Monoclinic PtPd2NiGe4 from first principles

The starting structure is that of NiGe (Pnma), with 1/2 of the Ni replaced by Pd and 1/4 of the Ni replaced by Pt in one ordered arrangement.

How was it computed?
We optimised the atoms and lattice with plane-wave PBE, keeping the symmetry. For comparison we relaxed it with the machine-learned potential PET-OMat-S.

Computing times, on virtual CPUs of a shared Intel Xeon (Granite Rapids) server
Method | k-points | One run
PBE | 7×11×6 | 4.4 min on 2 CPUs
r2SCAN | 7×11×6 | 2.9 min on 2 CPUs
PET-OMat-S | n/a | under 1 s on 1 CPU
One run is the wall time to compute the 8-atom cell from scratch, at fixed geometry with those k-points, plus any analysis of its bands, orbitals and charges, which differs between methods.

The density of states is a broadened average over interpolated bands, and can be 20% or more from the value at the Fermi level itself. The properties listed below are for a state with no moment on Ni. The k-mesh alone can make changes of about 3% in the density of states, so its trend here is hardly resolved.

Where are the atoms?
The crystal is monoclinic (Pm). Its primitive cell in extended XYZ format, in Å:
8
Lattice="5.6913 0 -0.0001 0 3.6322 0 -0.0026 0 6.1797" pbc="T T T"
Ni 5.676 1.816 1.204
Ge 3.993 0 0.576
Ge 1.766 1.816 5.71
Ge 0.999 0 2.498
Ge 4.651 1.816 3.552
Pd 2.809 1.816 1.884
Pd 0.022 0 5.028
Pt 2.839 0 4.266

What does the calculation predict?
Formation energy (eV/atom): PBE gives −0.410, PET-OMat-S gives −0.401
Volume per atom (Å³): PBE gives 15.97, PET-OMat-S gives 15.99
Bulk modulus (GPa): PET-OMat-S gives 127
Density of states at E_F (states/eV per atom): PBE gives 0.32

It has no band gap in PBE.

What is known of its stability?
At 0 K, PET-OMat-S finds no imaginary vibration in a supercell of 64 atoms.